Relaxed structures: Co3Ni3GeSi5

Biaxial strain was applied to Co3Ni3GeSi5 in the (001) plane. Positive strain is tensile. Indices refer to the conventional cell of the ordered crystal (Pmm2). The atoms and the rest of the lattice relaxed, so that the only stress is the imposed one.

Co3Ni3GeSi5 (Pmm2), -0.5% biaxial strain in the (001) plane, spin-polarized, relaxed in PBEsol (VASP):
{"group": "Pmm2", "cell": {"a": 2.849, "b": 3.331, "c": 14.242}, "sites": [["Co", "1a", 0, 0, 0.2199], ["Co", "1a", 0, 0, 0.8853], ["Co", "1d", 0.5, 0.5, 0.1078], ["Ge", "1d", 0.5, 0.5, 0.2782], ["Ni", "1a", 0, 0, 0.5547], ["Ni", "1d", 0.5, 0.5, 0.4522], ["Ni", "1d", 0.5, 0.5, 0.7786], ["Si", "1a", 0, 0, 0.0506], ["Si", "1a", 0, 0, 0.3891], ["Si", "1a", 0, 0, 0.7221], ["Si", "1d", 0.5, 0.5, 0.6156], ["Si", "1d", 0.5, 0.5, 0.9457]]}

Co3Ni3GeSi5 (Pmm2), -1% biaxial strain in the (001) plane, spin-polarized, relaxed in PBEsol (VASP):
{"group": "Pmm2", "cell": {"a": 2.835, "b": 3.314, "c": 14.289}, "sites": [["Co", "1a", 0, 0, 0.2197], ["Co", "1a", 0, 0, 0.8853], ["Co", "1d", 0.5, 0.5, 0.1078], ["Ge", "1d", 0.5, 0.5, 0.2782], ["Ni", "1a", 0, 0, 0.5548], ["Ni", "1d", 0.5, 0.5, 0.4523], ["Ni", "1d", 0.5, 0.5, 0.7786], ["Si", "1a", 0, 0, 0.0505], ["Si", "1a", 0, 0, 0.3892], ["Si", "1a", 0, 0, 0.7221], ["Si", "1d", 0.5, 0.5, 0.6157], ["Si", "1d", 0.5, 0.5, 0.9457]]}

Co3Ni3GeSi5 (Pmm2), -1.5% biaxial strain in the (001) plane, spin-polarized, relaxed in PBEsol (VASP):
{"group": "Pmm2", "cell": {"a": 2.821, "b": 3.297, "c": 14.338}, "sites": [["Co", "1a", 0, 0, 0.2196], ["Co", "1a", 0, 0, 0.8854], ["Co", "1d", 0.5, 0.5, 0.1077], ["Ge", "1d", 0.5, 0.5, 0.2783], ["Ni", "1a", 0, 0, 0.5549], ["Ni", "1d", 0.5, 0.5, 0.4524], ["Ni", "1d", 0.5, 0.5, 0.7786], ["Si", "1a", 0, 0, 0.0503], ["Si", "1a", 0, 0, 0.3893], ["Si", "1a", 0, 0, 0.7221], ["Si", "1d", 0.5, 0.5, 0.6158], ["Si", "1d", 0.5, 0.5, 0.9457]]}

Co3Ni3GeSi5 (Pmm2), -1.5% biaxial strain in the (001) plane, other dimensions held, spin-polarized, relaxed in PBEsol (VASP):
{"group": "Pmm2", "cell": {"a": 2.821, "b": 3.297, "c": 14.197}, "sites": [["Co", "1a", 0, 0, 0.2195], ["Co", "1a", 0, 0, 0.8851], ["Co", "1d", 0.5, 0.5, 0.1081], ["Ge", "1d", 0.5, 0.5, 0.2786], ["Ni", "1a", 0, 0, 0.5545], ["Ni", "1d", 0.5, 0.5, 0.4524], ["Ni", "1d", 0.5, 0.5, 0.7789], ["Si", "1a", 0, 0, 0.0504], ["Si", "1a", 0, 0, 0.3889], ["Si", "1a", 0, 0, 0.7218], ["Si", "1d", 0.5, 0.5, 0.6159], ["Si", "1d", 0.5, 0.5, 0.9459]]}
